Relaxed structures: In2Al3Sb5

Films of In2Al3Sb5 with (11-20) faces were cut to different thicknesses. Each has the bulk's composition, and bare surfaces. Indices refer to the conventional cell of the ordered crystal (R3m). On the cubic axes of the simpler crystal in which Al and In aren't told apart, (11-20) is of the type {110}. The in-plane lattice was held at the bulk's, and all atoms relaxed.

The (11-20) surface of In2Al3Sb5 (R3m), 4.5 Å film, relaxed in PBE:
20
Lattice="18.6281 0 0 -1.0938 7.7416 0 0 0 15.257" pbc="T T F"
Sb 17.231 1.27 6.076
Sb 5.205 7.51 6.081
Sb 9.806 2.97 6.283
Sb 2.1 4.482 6.276
Sb 13.012 5.964 6.307
Al 14.95 0.575 7.296
In 7.273 2.141 7.334
In -0.428 3.643 7.332
Al 2.925 6.825 7.312
Al 10.666 5.262 7.388
Al 11.213 1.391 7.869
Al 3.472 2.954 7.945
In 6.726 6.012 7.923
In -0.975 7.514 7.925
Al 14.404 4.446 7.961
Sb 13.559 2.093 8.95
Sb 2.647 0.611 8.981
Sb 9.259 6.841 8.974
Sb 5.752 3.64 9.176
Sb 16.684 5.141 9.181

The (11-20) surface of In2Al3Sb5 (R3m), 6.8 Å film, relaxed in PBE:
30
Lattice="18.6281 0 0 -1.0938 7.7416 0 0 0 17.514" pbc="T T F"
Sb 17.417 1.036 6.121
Sb 5.39 7.272 6.124
Sb 10.076 2.747 6.315
Sb 2.312 4.287 6.308
Sb 13.149 5.813 6.324
In 7.332 2.145 6.863
In -0.426 3.67 6.86
Al 14.947 0.57 7.023
Al 2.919 6.803 7.028
Al 10.651 5.254 7.08
In 18.35 0.212 8.757
Sb 2.631 0.619 8.757
Al 10.855 1.799 8.757
Sb 13.574 2.124 8.757
Al 3.072 3.356 8.757
Sb 5.778 3.62 8.757
Al 13.952 4.862 8.757
Sb 16.656 5.146 8.757
In 6.32 6.438 8.757
Sb 9.225 6.822 8.757
Al 10.651 5.254 10.434
Al 14.947 0.57 10.491
Al 2.919 6.803 10.486
In 7.332 2.145 10.651
In -0.426 3.67 10.654
Sb 10.076 2.747 11.199
Sb 2.312 4.287 11.206
Sb 13.149 5.813 11.19
Sb 17.417 1.036 11.393
Sb 5.39 7.272 11.39

The (11-20) surface of In2Al3Sb5 (R3m), 9.0 Å film, relaxed in PBE:
40
Lattice="18.6281 0 0 -1.0938 7.7416 0 0 0 19.771" pbc="T T F"
Sb 17.361 1.075 6.011
Sb 5.387 7.296 6.012
Sb 10.051 2.75 6.322
Sb 2.323 4.273 6.312
Sb 13.186 5.8 6.34
In 7.347 2.082 6.997
In -0.379 3.6 6.983
Al 14.981 0.534 7.119
Al 2.999 6.752 7.102
Al 10.73 5.195 7.202
In 18.467 0.113 8.493
In 6.46 6.335 8.509
Al 10.898 1.709 8.669
Al 3.142 3.247 8.675
Al 14.078 4.76 8.674
Sb 2.693 0.538 8.81
Sb 13.597 2.062 8.842
Sb 9.309 6.755 8.84
Sb 5.823 3.576 8.863
Sb 16.753 5.094 8.864
Sb 17.3 1.223 10.907
Sb 9.856 2.884 10.931
Sb 13.05 5.933 10.929
Sb 5.276 7.447 10.908
Sb 2.146 4.409 10.961
Al 14.625 0.889 11.097
Al 10.351 5.58 11.102
Al 2.595 7.118 11.096
In 7.007 2.464 11.262
In 17.92 3.983 11.278
Al 11.277 1.324 12.569
Al 3.546 2.881 12.669
Al 14.434 4.405 12.652
In 6.8 5.953 12.774
In -0.926 7.47 12.788
Sb 13.732 1.929 13.431
Sb 9.504 6.62 13.449
Sb 2.87 0.402 13.459
Sb 5.934 3.425 13.758
Sb 16.814 4.946 13.76
